Relaxed structures: Mo2C

In Mo2C, one Mo atom in 18 was replaced by Cu, Hf or Au. All runs used one cell of 27 atoms, in which the atoms and the lattice relaxed.

Mo2C (P-31m), relaxed in r2SCAN+D3(BJ)-ATM:
{"group": "P-31m", "cell": {"a": 5.206, "c": 4.74}, "sites": [["C", "1a", 0, 0, 0], ["C", "2d", "1/3", "2/3", 0.5], ["Mo", "6k", 0, 0.3339, 0.7523]]}

Cu substituting for Mo in Mo2C (P-31m), 1 in 18, relaxed in r2SCAN:
27
Lattice="2.5921 4.5043 4.7503 5.2069 0 -4.7628 -2.5921 4.5043 -4.7503" pbc="T T T"
Mo 0.958 4.504 -6.013
Mo 3.533 2.954 -5.893
Mo 3.533 6.055 -5.893
C 2.616 4.504 -4.762
C -2.534 4.504 -4.656
Cu -0.713 4.504 -3.713
Mo 4.298 1.521 -3.624
Mo 1.711 2.977 -3.569
Mo 4.313 4.504 -3.564
Mo 1.711 6.032 -3.569
Mo 4.298 7.488 -3.624
C 2.584 1.496 -2.357
C -0.029 2.99 -2.402
C 5.179 2.972 -2.381
C -0.029 6.019 -2.402
C 5.179 6.037 -2.381
C 2.584 7.513 -2.357
Mo 0.849 1.471 -1.164
Mo 3.465 2.974 -1.16
Mo 0.874 4.504 -1.238
Mo 6.072 4.504 -1.222
Mo 3.465 6.034 -1.16
Mo 0.849 7.538 -1.164
C 2.573 4.504 -0.044
Mo 1.728 3.039 1.226
Mo 4.299 4.504 1.194
Mo 1.728 5.97 1.226

Cu substituting for Mo in Mo2C (P-31m), 1 in 18, relaxed in PBEsol:
27
Lattice="2.5754 4.4713 4.7326 5.1703 0 -4.7434 -2.5754 4.4713 -4.7326" pbc="T T T"
Mo 0.941 4.471 -5.983
Mo 3.501 2.942 -5.881
Mo 3.501 6 -5.881
C 2.598 4.471 -4.743
C -2.517 4.471 -4.646
Cu -0.736 4.471 -3.675
Mo 4.271 1.506 -3.601
Mo 1.705 2.957 -3.557
Mo 4.29 4.471 -3.553
Mo 1.705 5.986 -3.557
Mo 4.271 7.436 -3.601
C -0.026 2.978 -2.398
C 5.146 2.956 -2.37
C -0.026 5.964 -2.398
C 5.146 5.987 -2.37
C 2.566 1.486 -2.349
C 2.566 7.457 -2.349
Mo 0.843 1.469 -1.16
Mo 3.441 2.958 -1.158
Mo 0.868 4.471 -1.224
Mo 6.03 4.471 -1.211
Mo 3.441 5.985 -1.158
Mo 0.843 7.473 -1.16
C 2.561 4.471 -0.034
Mo 1.718 3.012 1.216
Mo 4.275 4.471 1.189
Mo 1.718 5.931 1.216

Cu substituting for Mo in Mo2C (P-31m), 1 in 18, relaxed in r2SCAN+D3(BJ)-ATM:
27
Lattice="2.5855 4.4933 4.7403 5.1955 0 -4.7537 -2.5855 4.4933 -4.7403" pbc="T T T"
Mo 0.955 4.493 -6
Mo 3.526 2.949 -5.883
Mo 3.526 6.038 -5.883
C 2.611 4.493 -4.752
C -2.525 4.493 -4.644
Cu -0.71 4.493 -3.706
Mo 4.288 1.517 -3.616
Mo 1.707 2.97 -3.563
Mo 4.305 4.493 -3.558
Mo 1.707 6.016 -3.563
Mo 4.288 7.47 -3.616
C 2.578 1.493 -2.353
C -0.029 2.985 -2.399
C 5.168 2.965 -2.376
C -0.029 6.002 -2.399
C 5.168 6.022 -2.376
C 2.578 7.494 -2.353
Mo 0.848 1.469 -1.16
Mo 3.458 2.967 -1.157
Mo 0.87 4.493 -1.234
Mo 6.059 4.493 -1.218
Mo 3.458 6.019 -1.157
Mo 0.848 7.517 -1.16
C 2.568 4.493 -0.044
Mo 1.723 3.03 1.221
Mo 4.291 4.493 1.189
Mo 1.723 5.956 1.221

Cu substituting for Mo in Mo2C (P-31m), 1 in 18, relaxed in HSE06:
27
Lattice="2.5819 4.475 4.7246 5.1685 0 -4.7272 -2.5819 4.475 -4.7246" pbc="T T T"
C 2.62 4.475 -9.379
Mo 0.948 4.475 -5.987
Mo 3.505 2.932 -5.853
Mo 3.505 6.018 -5.853
C 2.59 4.475 -4.731
Cu -0.748 4.475 -3.667
Mo 4.27 1.513 -3.599
Mo 4.27 7.437 -3.599
Mo 1.702 2.953 -3.543
Mo 4.279 4.475 -3.538
Mo 1.702 5.997 -3.543
C -0.021 2.959 -2.378
C 5.142 2.953 -2.361
C -0.021 5.991 -2.378
C 5.142 5.997 -2.361
C 2.568 1.484 -2.34
C 2.568 7.466 -2.34
Mo 0.844 1.459 -1.161
Mo 0.878 4.475 -1.235
Mo 6.03 4.475 -1.218
Mo 0.844 7.491 -1.161
Mo 3.444 2.949 -1.145
Mo 3.444 6.001 -1.145
C 2.559 4.475 -0.041
Mo 1.722 3.019 1.227
Mo 4.269 4.475 1.197
Mo 1.722 5.931 1.227

Hf substituting for Mo in Mo2C (P-31m), 1 in 18, relaxed in r2SCAN:
27
Lattice="2.6383 4.5231 4.8055 5.2083 0 -4.7679 -2.6383 4.5231 -4.8055" pbc="T T T"
Mo 0.883 4.523 -5.998
Mo 3.482 2.99 -5.946
Mo 3.482 6.056 -5.946
C 2.616 4.523 -4.797
Hf -0.878 4.523 -3.653
Mo 4.292 1.547 -3.616
Mo 1.754 2.994 -3.596
Mo 4.334 4.523 -3.58
Mo 1.754 6.053 -3.596
Mo 4.292 7.499 -3.616
C 2.603 1.494 -2.351
C 0.023 2.974 -2.377
C 5.201 3 -2.375
C 5.201 6.047 -2.375
C 0.023 6.072 -2.377
C 2.603 7.552 -2.351
Mo 0.846 1.514 -1.197
Mo 3.485 2.99 -1.154
Mo 0.891 4.523 -1.194
Mo 6.086 4.523 -1.189
Mo 3.485 6.057 -1.154
Mo 0.846 7.532 -1.197
C 2.631 4.523 -0.01
C 7.753 4.523 0
Mo 1.754 3.063 1.233
Mo 4.356 4.523 1.234
Mo 1.754 5.983 1.233

Hf substituting for Mo in Mo2C (P-31m), 1 in 18, relaxed in PBEsol:
27
Lattice="2.6212 4.4921 4.7852 5.1732 0 -4.747 -2.6212 4.4921 -4.7852" pbc="T T T"
Mo 0.881 4.492 -5.978
Mo 3.454 2.97 -5.923
Mo 3.454 6.014 -5.923
C 2.596 4.492 -4.774
Mo 4.268 1.53 -3.596
Mo 1.744 2.976 -3.575
Hf -0.87 4.492 -3.638
Mo 4.305 4.492 -3.566
Mo 1.744 6.009 -3.575
Mo 4.268 7.454 -3.596
C 0.022 2.957 -2.363
C 5.167 2.981 -2.367
C 0.022 6.027 -2.363
C 5.167 6.003 -2.367
C 2.585 1.485 -2.344
C 2.585 7.5 -2.344
Mo 0.841 1.498 -1.191
Mo 3.459 2.973 -1.153
Mo 0.884 4.492 -1.188
Mo 6.038 4.492 -1.183
Mo 3.459 6.012 -1.153
Mo 0.841 7.486 -1.191
C 2.613 4.492 -0.006
C 7.704 4.492 0.002
Mo 1.746 3.037 1.226
Mo 4.326 4.492 1.229
Mo 1.746 5.947 1.226

Hf substituting for Mo in Mo2C (P-31m), 1 in 18, relaxed in r2SCAN+D3(BJ)-ATM:
27
Lattice="2.6321 4.5125 4.7961 5.1966 0 -4.7589 -2.6321 4.5125 -4.7961" pbc="T T T"
Mo 0.881 4.513 -5.987
Mo 3.475 2.984 -5.935
Mo 3.475 6.041 -5.935
C 2.61 4.513 -4.788
Mo 4.283 1.543 -3.609
Mo 1.749 2.986 -3.591
Hf -0.876 4.513 -3.647
Mo 4.324 4.513 -3.573
Mo 1.749 6.039 -3.591
Mo 4.283 7.482 -3.609
C 0.023 2.967 -2.373
C 5.189 2.992 -2.37
C 5.189 6.033 -2.37
C 0.023 6.058 -2.373
C 2.596 1.491 -2.347
C 2.596 7.534 -2.347
Mo 0.845 1.512 -1.193
Mo 3.478 2.982 -1.15
Mo 0.889 4.513 -1.192
Mo 6.072 4.513 -1.187
Mo 3.478 6.043 -1.15
Mo 0.845 7.513 -1.193
C 2.625 4.513 -0.01
C 7.736 4.513 0
Mo 1.75 3.055 1.229
Mo 4.347 4.513 1.23
Mo 1.75 5.97 1.229

Hf substituting for Mo in Mo2C (P-31m), 1 in 18, relaxed in HSE06:
27
Lattice="2.6218 4.4931 4.777 5.1726 0 -4.7379 -2.6218 4.4931 -4.777" pbc="T T T"
Mo 0.881 4.493 -5.967
Mo 3.464 2.967 -5.907
Mo 3.464 6.019 -5.907
C 2.6 4.493 -4.771
Mo 4.256 1.541 -3.594
Mo 1.742 2.969 -3.575
Hf -0.877 4.493 -3.633
Mo 1.742 6.017 -3.575
Mo 4.256 7.445 -3.594
Mo 4.297 4.493 -3.549
C 0.027 2.948 -2.364
C 5.165 2.977 -2.357
C 0.027 6.038 -2.364
C 5.165 6.01 -2.357
C 2.582 1.483 -2.332
C 2.582 7.503 -2.332
Mo 0.839 1.509 -1.19
Mo 0.89 4.493 -1.194
Mo 6.053 4.493 -1.187
Mo 0.839 7.477 -1.19
Mo 3.462 2.97 -1.146
Mo 3.462 6.016 -1.146
C 2.614 4.493 -0.011
C 7.694 4.493 -0.001
Mo 1.743 3.048 1.229
Mo 4.327 4.493 1.232
Mo 1.743 5.938 1.229

Au substituting for Mo in Mo2C (P-31m), 1 in 18, relaxed in r2SCAN:
27
Lattice="2.6454 4.5131 4.8062 5.2069 0 -4.7603 -2.6454 4.5131 -4.8062" pbc="T T T"
Mo 0.99 4.513 -6.091
Mo 3.498 2.941 -5.893
Mo 3.498 6.085 -5.893
C 2.595 4.513 -4.766
Au -0.707 4.513 -3.847
Mo 4.281 1.527 -3.63
Mo 1.726 2.969 -3.552
Mo 4.313 4.513 -3.568
Mo 1.726 6.057 -3.552
Mo 4.281 7.5 -3.63
C 5.19 2.966 -2.389
C 5.19 6.061 -2.389
C 2.589 1.494 -2.341
C -0.018 2.953 -2.335
C -0.018 6.074 -2.335
C 2.589 7.533 -2.341
Mo 0.832 1.455 -1.181
Mo 0.908 4.513 -1.213
Mo 6.054 4.513 -1.223
Mo 0.832 7.571 -1.181
Mo 3.483 2.984 -1.149
Mo 3.483 6.042 -1.149
C 2.602 4.513 -0.016
C 7.765 4.513 0.056
Mo 4.319 4.513 1.248
Mo 1.771 3.04 1.261
Mo 1.771 5.986 1.261

Au substituting for Mo in Mo2C (P-31m), 1 in 18, relaxed in PBEsol:
27
Lattice="2.6245 4.4799 4.7857 5.1699 0 -4.7422 -2.6245 4.4799 -4.7857" pbc="T T T"
Mo 0.962 4.48 -6.051
Mo 3.47 2.933 -5.883
Mo 3.47 6.027 -5.883
C 2.58 4.48 -4.748
Au -0.737 4.48 -3.798
Mo 4.255 1.514 -3.61
Mo 4.29 4.48 -3.556
Mo 4.255 7.445 -3.61
Mo 1.719 2.95 -3.546
Mo 1.719 6.01 -3.546
C 5.154 2.949 -2.374
C 5.154 6.011 -2.374
C 2.571 1.482 -2.337
C -0.011 2.944 -2.34
C -0.011 6.016 -2.34
C 2.571 7.478 -2.337
Mo 0.829 1.453 -1.178
Mo 0.896 4.48 -1.196
Mo 6.012 4.48 -1.213
Mo 0.829 7.507 -1.178
Mo 3.455 2.965 -1.148
Mo 3.455 5.995 -1.148
C 2.588 4.48 -0.008
C 7.721 4.48 0.054
Mo 4.296 4.48 1.237
Mo 1.757 3.016 1.252
Mo 1.757 5.944 1.252

Au substituting for Mo in Mo2C (P-31m), 1 in 18, relaxed in r2SCAN+D3(BJ)-ATM:
27
Lattice="2.639 4.5023 4.796 5.1955 0 -4.7508 -2.639 4.5023 -4.796" pbc="T T T"
Mo 0.988 4.502 -6.077
Mo 3.49 2.936 -5.883
Mo 3.49 6.068 -5.883
C 2.59 4.502 -4.755
Au -0.708 4.502 -3.838
Mo 4.272 1.522 -3.621
Mo 4.305 4.502 -3.562
Mo 4.272 7.482 -3.621
Mo 1.723 2.962 -3.547
Mo 1.723 6.043 -3.547
C 5.179 2.958 -2.383
C 5.179 6.046 -2.383
C 2.583 1.49 -2.336
C -0.017 2.948 -2.333
C -0.017 6.056 -2.333
C 2.583 7.514 -2.336
Mo 0.831 1.454 -1.178
Mo 0.903 4.502 -1.208
Mo 6.041 4.502 -1.22
Mo 0.831 7.551 -1.178
Mo 3.476 2.977 -1.146
Mo 3.476 6.027 -1.146
C 2.596 4.502 -0.015
C 7.748 4.502 0.055
Mo 4.311 4.502 1.244
Mo 1.766 3.031 1.256
Mo 1.766 5.973 1.256
